Relaxed structures: ZrTiAs2

In ZrTiAs2, one As atom in 16 (next to 6 Zr) was replaced by Si, P or Sn. All runs used one cell of 32 atoms, in which the atoms and the lattice relaxed.

ZrTiAs2 (P-6m2), relaxed in PBEsol (GPAW):
{"group": "P-6m2", "cell": {"a": 3.696, "c": 12.38}, "sites": [["As", "1b", 0, 0, 0.5], ["As", "1c", "1/3", "2/3", 0], ["As", "2i", "2/3", "1/3", 0.2336], ["Ti", "2g", 0, 0, 0.1267], ["Zr", "2h", "1/3", "2/3", 0.3602]]}

Si substituting for As (next to 6 Zr) in ZrTiAs2 (P-6m2), 1 in 16, relaxed in PBEsol (GPAW):
{"group": "P-6m2", "cell": {"a": 7.386, "c": 12.402}, "sites": [["As", "1e", "2/3", "1/3", 0], ["As", "2h", "1/3", "2/3", 0.2347], ["As", "3j", 0.1668, 0.3337, 0], ["As", "3k", 0.5003, 0.0005, 0.5], ["As", "6n", 0.3329, 0.1665, 0.2336], ["Si", "1b", 0, 0, 0.5], ["Ti", "2g", 0, 0, 0.126], ["Ti", "6n", 0.5, 0.0001, 0.1263], ["Zr", "2i", "2/3", "1/3", 0.3601], ["Zr", "6n", 0.1657, 0.3313, 0.3613]]}

P substituting for As (next to 6 Zr) in ZrTiAs2 (P-6m2), 1 in 16, relaxed in PBEsol (GPAW):
{"group": "P-6m2", "cell": {"a": 7.381, "c": 12.352}, "sites": [["As", "1e", "2/3", "1/3", 0], ["As", "2h", "1/3", "2/3", 0.2379], ["As", "3j", 0.1668, 0.3336, 0], ["As", "3k", 0.5003, 0.0006, 0.5], ["As", "6n", 0.3338, 0.1669, 0.2332], ["P", "1b", 0, 0, 0.5], ["Ti", "2g", 0, 0, 0.1269], ["Ti", "6n", 0.0024, 0.5012, 0.1271], ["Zr", "2i", "2/3", "1/3", 0.3603], ["Zr", "6n", 0.163, 0.3261, 0.3623]]}

Sn substituting for As (next to 6 Zr) in ZrTiAs2 (P-6m2), 1 in 16, relaxed in PBEsol (GPAW):
{"group": "P-6m2", "cell": {"a": 7.418, "c": 12.455}, "sites": [["As", "1e", "2/3", "1/3", 0], ["As", "2h", "1/3", "2/3", 0.2251], ["As", "3j", 0.1664, 0.3328, 0], ["As", "3k", 0.0014, 0.5007, 0.5], ["As", "6n", 0.332, 0.166, 0.2343], ["Sn", "1b", 0, 0, 0.5], ["Ti", "2g", 0, 0, 0.1254], ["Ti", "6n", 0.5029, 0.0058, 0.1254], ["Zr", "2i", "2/3", "1/3", 0.3603], ["Zr", "6n", 0.1731, 0.3462, 0.356]]}
